Crystal record: Hf2ZrPt3Al3 (Amm2)

This crystal was built from HfPtAl (P-62m) by replacing 33.3% of the Hf by Zr in an ordered pattern.

How was it computed?
We optimised the atoms and lattice with plane-wave r2SCAN in VASP, keeping the symmetry. We then ran the hybrid HSE06 (our DFT code) on the result. For comparison we relaxed it with PBEsol (VASP).

Computing times, on virtual CPUs of a shared AMD EPYC server
Method | k-points | One run
r2SCAN (VASP) | 5×5×9 | not given
PBEsol (VASP) | 5×5×9 | not given
rMGGAC (VASP) | 5×5×9 | not given
MS2 (VASP) | 5×5×9 | not given
HSE06 (our DFT code) | 5×5×9 | 78 s on 6 CPUs
HISS+SOC (our DFT code) | 5×5×9 | 5.2 min on 16 CPUs
One run is the wall time to compute the 9-atom cell from scratch, at fixed geometry with those k-points, plus any analysis of its bands, orbitals and charges, which differs between methods.

Optical values are for the mean permittivity over polarisations, from direct transitions, broadened by 0.1 eV or more, and lack excitons, local fields and phonons. They have a k-mesh of their own (8×8×12), which can leave them a few per cent off. Free electrons have Gaussian fillings of 0.2 eV here, and an assumed damping of 0.1 eV. In tests on known metals, the reflectance of orange or red light was typically 5 points off, but up to 30 in coloured ones such as copper and gold. In tests on known crystals, the index and extinction at 193 nm were typically 0.1 off, and at times 0.6. HSE06 tends to make a metal's bands too wide and its moments too large, so a GGA is often nearer to measurement. The density of states is a broadened average over interpolated bands, and can be 20% or more from the value at the Fermi level itself.

Where are the atoms?
The crystal is orthorhombic (Amm2). Its primitive cell in extended XYZ format, in Å:
9
Lattice="6.7149 0 0 -3.3574 5.8668 0 0 0 3.9859" pbc="T T T"
Al 5.042 0 1.993
Al 0.834 1.444 1.993
Al -2.523 4.423 1.993
Zr 2.8 0 0
Hf 1.968 3.428 0
Hf -1.389 2.438 0
Pt 6.684 0 0
Pt 0.007 3.882 1.993
Pt 3.365 1.985 1.993

What does the calculation predict?
Property | Method and value
Formation energy (eV/atom) | r2SCAN gives −1.142, PBEsol gives −1.050
Volume per atom (Å³) | r2SCAN gives 17.45, PBEsol gives 17.23
Reflectance at 589 nm (%) | r2SCAN gives 53.1, PBEsol gives 54.2
Refractive index at 589 nm | r2SCAN gives 3.41, PBEsol gives 3.48
Extinction coefficient at 193 nm | r2SCAN gives 2.14, PBEsol gives 2.27
Density of states within 0.4 eV of E_F (states/eV per atom) | r2SCAN gives 0.56, HSE06 gives 0.48, PBEsol gives 0.58

It has no band gap in r2SCAN. It has none in HSE06 or HISS+SOC either.

What is known of its stability?
At 0 K, PBEsol+SOC in our DFT code finds no imaginary vibration at the zone centre, though the machine-learned potential PET-MAD-S 1.6 finds it unstable, with imaginary vibration in a supercell of 18 atoms (down to 33i cm⁻¹).